Relaxed structures: Ca4Mg3

Films of Ca4Mg3 were cut with (10-10) or (11-20) faces. Each has the bulk's composition, and bare surfaces. Indices refer to the conventional cell of the ordered crystal (R-3). On the cubic axes of the simpler crystal in which Mg and Ca aren't told apart, (10-10) is of the type {541} and (11-20) is of the type {321}. The in-plane lattice was held at the bulk's, and all atoms relaxed.

The (10-10) surface of Ca4Mg3 (R-3), 8.6 Å film, relaxed in r2SCAN:
28
Lattice="7.0064 0 0 0 15.0885 0 0 0 21.145" pbc="T T F"
Ca 0.889 12.727 6.583
Mg 4.38 12.914 6.933
Ca 5.77 1.014 7.181
Mg 2.261 0.696 7.341
Ca 4.604 7.703 7.673
Ca 3.241 4.11 7.85
Mg 6.741 4.291 7.935
Ca 1.094 7.544 8.598
Mg 2.495 10.758 8.789
Ca 5.886 10.854 9.247
Mg 0.001 14.071 9.522
Ca 3.461 13.994 9.868
Mg 4.733 2.178 10.208
Ca 1.233 2.086 10.287
Mg 2.273 5.366 10.937
Ca 5.774 5.458 10.858
Ca 3.546 8.639 11.277
Mg -0.001 8.562 11.623
Ca 1.121 11.779 11.898
Mg 4.511 11.875 12.356
Ca 5.913 0.001 12.547
Mg 0.266 3.253 13.21
Ca 3.766 3.434 13.295
Ca 2.402 14.929 13.472
Mg 4.746 6.849 13.804
Ca 1.237 6.53 13.965
Mg 2.627 9.718 14.212
Ca 6.118 9.906 14.562

The (10-10) surface of Ca4Mg3 (R-3), 8.6 Å film, relaxed in PBEsol:
28
Lattice="6.9177 0 0 0 14.8974 0 0 0 21.145" pbc="T T F"
Ca 0.827 12.53 6.61
Mg 4.284 12.719 6.964
Ca 5.677 0.975 7.246
Mg 2.206 0.655 7.37
Ca 4.53 7.584 7.76
Ca 3.196 4.038 7.884
Mg 6.647 4.219 7.986
Ca 1.066 7.444 8.616
Mg 2.432 10.619 8.818
Ca 5.8 10.704 9.257
Mg 0.022 13.861 9.545
Ca 3.45 13.818 9.877
Mg 4.668 2.164 10.24
Ca 1.218 2.039 10.282
Mg 2.249 5.285 10.905
Ca 5.7 5.41 10.864
Ca 3.468 8.528 11.268
Mg 6.896 8.485 11.6
Ca 1.117 11.642 11.888
Mg 4.486 11.728 12.327
Ca 5.851 0.005 12.529
Mg 0.271 3.23 13.159
Ca 3.722 3.41 13.261
Ca 2.387 14.762 13.385
Mg 4.712 6.794 13.775
Ca 1.241 6.474 13.899
Mg 2.633 9.627 14.181
Ca 6.091 9.816 14.535

The (11-20) surface of Ca4Mg3 (R-3), 14.9 Å film, relaxed in r2SCAN:
28
Lattice="7.0064 0 0 -2.3355 8.7113 0 0 0 27.1019" pbc="T T F"
Ca 1.016 5.155 6.543
Mg 4.591 4.476 6.986
Ca 3.105 1.453 7.341
Mg -0.363 2.222 7.796
Ca 3.849 7.569 8.397
Mg 0.345 7.332 9.018
Ca 2.45 4.364 9.685
Ca -1.05 4.444 10.07
Mg 4.624 1.209 10.529
Ca 1.134 1.153 10.816
Mg 4.592 6.911 11.816
Ca 1.197 6.913 12.171
Mg 0.251 3.652 13.053
Ca 3.638 3.664 13.151
Mg 2.085 0.704 14.049
Ca 5.704 0.692 13.951
Ca -1.197 6.154 14.931
Mg 2.414 6.156 15.286
Ca 1.201 3.203 16.286
Mg 4.718 3.147 16.573
Ca 1.05 8.623 17.031
Ca 4.556 8.703 17.417
Mg -0.345 5.735 18.084
Ca 3.157 5.498 18.705
Mg 2.698 2.134 19.306
Ca -0.769 2.903 19.761
Mg 2.415 8.591 20.116
Ca -1.016 7.912 20.559

The (11-20) surface of Ca4Mg3 (R-3), 14.9 Å film, relaxed in PBEsol:
28
Lattice="6.9177 0 0 -2.3059 8.601 0 0 0 27.1019" pbc="T T F"
Ca 1.042 5.126 6.615
Mg 4.558 4.446 7.055
Ca 3.118 1.439 7.418
Mg -0.287 2.2 7.859
Ca 3.827 7.488 8.457
Mg 0.367 7.255 9.081
Ca 2.439 4.316 9.72
Ca -1.017 4.393 10.095
Mg 4.587 1.19 10.594
Ca 1.141 1.151 10.848
Mg 4.532 6.832 11.828
Ca 1.181 6.814 12.193
Mg 0.229 3.602 13.059
Ca 3.593 3.627 13.138
Mg 2.077 0.699 14.043
Ca 5.63 0.674 13.964
Ca -1.181 6.088 14.909
Mg 2.386 6.07 15.273
Ca 1.165 3.15 16.254
Mg 4.636 3.111 16.508
Ca 1.017 8.509 17.007
Ca 4.479 8.586 17.382
Mg -0.367 5.646 18.021
Ca 3.091 5.414 18.645
Mg 2.593 2.1 19.243
Ca 6.105 2.861 19.684
Mg 2.36 8.456 20.047
Ca -1.042 7.775 20.487
